Relaxed structures: Sr2RhPtN

In Sr2RhPtN, one N atom in 6 was replaced by O or P. All runs used one cell of 30 atoms, in which the atoms and the lattice relaxed.

Sr2RhPtN (P4/mmm), relaxed in PBEsol:
{"group": "P4/mmm", "cell": {"a": 5.275, "c": 3.709}, "sites": [["N", "1b", 0, 0, 0.5], ["Pt", "1c", 0.5, 0.5, 0], ["Rh", "1a", 0, 0, 0], ["Sr", "2e", 0, 0.5, 0.5]]}

Sr2RhPtN (P4/mmm), relaxed in HSE06:
{"group": "P4/mmm", "cell": {"a": 5.371, "c": 3.707}, "sites": [["N", "1b", 0, 0, 0.5], ["Pt", "1c", 0.5, 0.5, 0], ["Rh", "1a", 0, 0, 0], ["Sr", "2e", 0, 0.5, 0.5]]}

O substituting for N in Sr2RhPtN (P4/mmm), 1 in 6, relaxed in r2SCAN:
{"group": "I4/mmm", "cell": {"a": 7.523, "c": 22.521}, "sites": [["N", "2b", 0, 0, 0.5], ["N", "4e", 0, 0, 0.1692], ["N", "4e", 0, 0, 0.3338], ["O", "2a", 0, 0, 0], ["Pt", "4d", 0, 0.5, 0.25], ["Pt", "8g", 0, 0.5, 0.0821], ["Rh", "4e", 0, 0, 0.0884], ["Rh", "4e", 0, 0, 0.2505], ["Rh", "4e", 0, 0, 0.4177], ["Sr", "8h", 0.2465, 0.2465, 0], ["Sr", "16m", 0.2487, 0.2487, 0.3333]]}

O substituting for N in Sr2RhPtN (P4/mmm), 1 in 6, relaxed in PBEsol:
{"group": "I4/mmm", "cell": {"a": 7.431, "c": 22.359}, "sites": [["N", "2b", 0, 0, 0.5], ["N", "4e", 0, 0, 0.1687], ["N", "4e", 0, 0, 0.3337], ["O", "2a", 0, 0, 0], ["Pt", "4d", 0, 0.5, 0.25], ["Pt", "8g", 0, 0.5, 0.0821], ["Rh", "4e", 0, 0, 0.0877], ["Rh", "4e", 0, 0, 0.2504], ["Rh", "4e", 0, 0, 0.4175], ["Sr", "8h", 0.247, 0.247, 0], ["Sr", "16m", 0.2488, 0.2488, 0.3333]]}

O substituting for N in Sr2RhPtN (P4/mmm), 1 in 6, relaxed in HSE06:
{"group": "I4/mmm", "cell": {"a": 7.56, "c": 22.391}, "sites": [["N", "2b", 0, 0, 0.5], ["N", "4e", 0, 0, 0.1697], ["N", "4e", 0, 0, 0.3337], ["O", "2a", 0, 0, 0], ["Pt", "4d", 0, 0.5, 0.25], ["Pt", "8g", 0, 0.5, 0.082], ["Rh", "4e", 0, 0, 0.0891], ["Rh", "4e", 0, 0, 0.2503], ["Rh", "4e", 0, 0, 0.4182], ["Sr", "8h", 0.2457, 0.2457, 0], ["Sr", "16m", 0.2483, 0.2483, 0.3334]]}

P substituting for N in Sr2RhPtN (P4/mmm), 1 in 6, relaxed in r2SCAN:
{"group": "I4/mmm", "cell": {"a": 7.648, "c": 22.889}, "sites": [["N", "2b", 0, 0, 0.5], ["N", "4e", 0, 0, 0.1748], ["N", "4e", 0, 0, 0.3365], ["P", "2a", 0, 0, 0], ["Pt", "4d", 0, 0.5, 0.25], ["Pt", "8g", 0, 0.5, 0.0848], ["Rh", "4e", 0, 0, 0.0925], ["Rh", "4e", 0, 0, 0.2556], ["Rh", "4e", 0, 0, 0.4171], ["Sr", "8h", 0.2379, 0.2379, 0.5], ["Sr", "16m", 0.2494, 0.2494, 0.1671]]}

P substituting for N in Sr2RhPtN (P4/mmm), 1 in 6, relaxed in PBEsol:
{"group": "I4/mmm", "cell": {"a": 7.547, "c": 22.765}, "sites": [["N", "2b", 0, 0, 0.5], ["N", "4e", 0, 0, 0.1749], ["N", "4e", 0, 0, 0.3365], ["P", "2a", 0, 0, 0], ["Pt", "4d", 0, 0.5, 0.25], ["Pt", "8g", 0, 0.5, 0.0845], ["Rh", "4e", 0, 0, 0.0929], ["Rh", "4e", 0, 0, 0.2554], ["Rh", "4e", 0, 0, 0.4172], ["Sr", "8h", 0.238, 0.238, 0.5], ["Sr", "16m", 0.2496, 0.2496, 0.1672]]}

P substituting for N in Sr2RhPtN (P4/mmm), 1 in 6, relaxed in HSE06:
{"group": "I4/mmm", "cell": {"a": 7.684, "c": 22.756}, "sites": [["N", "2b", 0, 0, 0.5], ["N", "4e", 0, 0, 0.1751], ["N", "4e", 0, 0, 0.3365], ["P", "2a", 0, 0, 0], ["Pt", "4d", 0, 0.5, 0.25], ["Pt", "8g", 0, 0.5, 0.0847], ["Rh", "4e", 0, 0, 0.0924], ["Rh", "4e", 0, 0, 0.2561], ["Rh", "4e", 0, 0, 0.4168], ["Sr", "8h", 0.2379, 0.2379, 0.5], ["Sr", "16m", 0.2489, 0.2489, 0.1671]]}
